Relaxed structures: PbBi2Te4

Sheets with different numbers of (0001) layers were taken from layered PbBi2Te4, stacked as in the bulk. Indices refer to the conventional cell of the ordered crystal (R-3m). Each sheet stands free in vacuum, and its atoms and in-plane lattice relaxed.

PbBi2Te4 (R-3m), relaxed in rVV10 (Quantum ESPRESSO):
{"group": "R-3m", "cell": {"a": 4.535, "c": 42.408}, "sites": [["Bi", "6c", 0, 0, 0.4281], ["Pb", "3a", 0, 0, 0], ["Te", "6c", 0, 0, 0.135], ["Te", "6c", 0, 0, 0.2869]]}

PbBi2Te4 (R-3m), relaxed in optB88-vdW (CP2K):
{"group": "R-3m", "cell": {"a": 4.552, "c": 43.094}, "sites": [["Bi", "6c", 0, 0, 0.4274], ["Pb", "3a", 0, 0, 0], ["Te", "6c", 0, 0, 0.1337], ["Te", "6c", 0, 0, 0.2871]]}

A sheet of PbBi2Te4 (R-3m), 1 layer, relaxed in rVV10 (Quantum ESPRESSO):
7
Lattice="4.4939 0 0 -2.247 3.8919 0 0 0 24.4603" pbc="T T F"
Te 0 0 6.456
Bi 0 2.595 8.17
Te 2.247 1.297 10.245
Pb 0 0 12.23
Te 0 2.595 14.216
Bi 2.247 1.297 16.29
Te 0 0 18.004

A sheet of PbBi2Te4 (R-3m), 1 layer, relaxed in optB88-vdW (CP2K):
7
Lattice="4.5196 0 0 -2.2598 3.9141 0 0 0 24.4603" pbc="T T F"
Te 0 0 6.431
Bi 0 2.609 8.146
Te 2.26 1.305 10.225
Pb 0 0 12.23
Te 0 2.609 14.236
Bi 2.26 1.305 16.315
Te 0 0 18.029

A sheet of PbBi2Te4 (R-3m), 2 layers, relaxed in rVV10 (Quantum ESPRESSO):
14
Lattice="4.5113 0 0 -2.2557 3.9069 0 0 0 38.6402" pbc="T T F"
Te 0 0 6.453
Bi 0 2.605 8.157
Te 2.256 1.302 10.227
Pb 0 0 12.198
Te 0 2.605 14.187
Bi 2.256 1.302 16.241
Te 0 0 17.964
Te 0 2.605 20.676
Bi 2.256 1.302 22.399
Te 0 0 24.454
Pb 0 2.605 26.443
Te 2.256 1.302 28.413
Bi 0 0 30.483
Te 0 2.605 32.187

A sheet of PbBi2Te4 (R-3m), 2 layers, relaxed in optB88-vdW (CP2K):
14
Lattice="4.5371 0 0 -2.2686 3.9293 0 0 0 38.6402" pbc="T T F"
Te 0 0 6.341
Bi 0 2.62 8.046
Te 2.269 1.31 10.12
Pb 0 0 12.113
Te 0 2.62 14.118
Bi 2.269 1.31 16.181
Te 0 0 17.896
Te 0 2.62 20.745
Bi 2.269 1.31 22.459
Te 0 0 24.522
Pb 0 2.62 26.528
Te 2.269 1.31 28.52
Bi 0 0 30.594
Te 0 2.62 32.299
